Relaxed structures: InCrO3

Films of InCrO3 were cut with (0001) or (10-11) faces. Each has the bulk's composition, and bare surfaces. Indices refer to the conventional cell of the ordered crystal (R-3). The in-plane lattice was held at the bulk's, and all atoms relaxed.

InCrO3 (R-3), spin-polarized, relaxed in PBEsol:
{"group": "R-3", "cell": {"a": 5.223, "c": 14.091}, "sites": [["Cr", "6c", 0, 0, 0.3441], ["In", "6c", 0, 0, 0.136], ["O", "18f", 0.023, 0.3818, 0.9224]]}

The (0001) surface of InCrO3 (R-3), 9.4 Å film, spin-polarized, relaxed in HSE06:
20
Lattice="5.2227 0 0 -2.6114 4.523 0 0 0 21.5295" pbc="T T F"
In 2.611 1.508 7.086
O -0.632 1.466 7.266
O 1.658 3.242 7.266
O -1.026 4.338 7.266
Cr 0 3.015 8.241
Cr 0 0 8.413
O 0.759 1.595 9.463
O -1.609 3.068 9.463
O 0.85 4.383 9.463
In 2.611 1.508 10.461
In 0 3.015 11.069
O 1.761 0.14 12.066
O 4.221 1.455 12.066
O 1.852 2.928 12.066
Cr 0 0 13.117
Cr 2.611 1.508 13.288
O 3.637 0.185 14.264
O 0.953 1.281 14.264
O 3.244 3.057 14.264
In 0 3.015 14.443

The (0001) surface of InCrO3 (R-3), 9.4 Å film, spin-polarized, relaxed in PBEsol:
20
Lattice="5.2228 0 0 -2.6114 4.5231 0 0 0 21.5295" pbc="T T F"
In 2.611 1.508 6.925
O -0.613 1.474 7.312
O 1.642 3.256 7.312
O -1.029 4.317 7.312
Cr 0 3.015 8.27
Cr 0 0 8.438
O 0.707 1.588 9.48
O -1.59 3.117 9.48
O 0.883 4.342 9.48
In 2.611 1.508 10.393
In 0 3.015 11.136
O 1.729 0.181 12.049
O 4.201 1.406 12.049
O 1.904 2.935 12.049
Cr 0 0 13.092
Cr 2.611 1.508 13.26
O 3.64 0.206 14.218
O 0.97 1.267 14.218
O 3.224 3.049 14.218
In 0 3.015 14.604

The (0001) surface of InCrO3 (R-3), 9.4 Å film, spin-polarized, relaxed in r2SCAN:
20
Lattice="5.2363 0 0 -2.6182 4.5348 0 0 0 21.5295" pbc="T T F"
In 2.618 1.512 7.087
O -0.622 1.47 7.259
O 1.656 3.261 7.259
O -1.034 4.339 7.259
Cr 0 3.023 8.235
Cr 0 0 8.413
O 0.759 1.597 9.461
O -1.615 3.079 9.461
O 0.856 4.394 9.461
In 2.618 1.512 10.463
In 0 3.023 11.066
O 1.762 0.141 12.069
O 4.233 1.456 12.069
O 1.859 2.938 12.069
Cr 0 0 13.117
Cr 2.618 1.512 13.294
O 3.652 0.196 14.271
O 0.962 1.274 14.271
O 3.24 3.064 14.271
In 0 3.023 14.443

The (10-11) surface of InCrO3 (R-3), 8.6 Å film, spin-polarized, relaxed in HSE06:
20
Lattice="5.2227 0 0 -2.6114 4.9417 0 0 0 21.1425" pbc="T T F"
O 2.664 0.233 6.471
In 1.044 1.612 6.461
O 1.474 3.295 7.659
Cr 0.02 4.434 7.989
O 0.855 0.447 8.271
O -0.973 2.999 8.532
Cr 2.603 3.827 9.111
O 3.586 0.117 9.448
In 0.037 1.677 9.81
O 1.906 2.458 10.352
O -1.906 4.656 10.791
In 2.574 0.495 11.332
O -0.975 2.056 11.695
Cr 2.619 3.287 12.031
O 0.973 4.115 12.611
O 1.756 1.726 12.871
Cr -0.02 2.68 13.154
O -1.474 3.819 13.483
In 1.567 0.56 14.681
O -0.053 1.939 14.672

The (10-11) surface of InCrO3 (R-3), 8.6 Å film, spin-polarized, relaxed in PBEsol:
20
Lattice="5.2228 0 0 -2.6114 4.9331 0 0 0 21.1425" pbc="T T F"
In 0.828 1.536 6.252
O 2.697 0.124 6.518
O 1.347 3.19 7.865
Cr -0.028 4.398 8.002
O 0.839 0.369 8.266
O -1.078 2.956 8.494
Cr 2.563 3.803 9.107
O 3.561 0.122 9.449
In 0.045 1.685 9.762
O 1.917 2.469 10.383
O -1.917 4.633 10.759
In 2.566 0.483 11.38
O -0.95 2.046 11.694
Cr 2.66 3.298 12.035
O 1.078 4.145 12.649
O 1.772 1.799 12.876
Cr 0.028 2.703 13.14
O -1.347 3.912 13.277
O -0.085 2.044 14.624
In 1.783 0.632 14.891

The (10-11) surface of InCrO3 (R-3), 8.6 Å film, spin-polarized, relaxed in r2SCAN:
20
Lattice="5.2363 0 0 -2.6182 4.9471 0 0 0 21.1425" pbc="T T F"
In 1.012 1.598 6.412
O 2.685 0.203 6.469
O 1.447 3.26 7.703
Cr 0.004 4.435 7.988
O 0.852 0.426 8.259
O -1.004 2.987 8.517
Cr 2.602 3.818 9.106
O 3.59 0.117 9.45
In 0.039 1.676 9.796
O 1.914 2.457 10.359
O -1.914 4.665 10.784
In 2.579 0.499 11.347
O -0.971 2.057 11.693
Cr 2.634 3.304 12.037
O 1.004 4.135 12.626
O 1.766 1.749 12.883
Cr -0.004 2.687 13.155
O -1.447 3.862 13.44
In 1.606 0.577 14.73
O -0.067 1.972 14.674
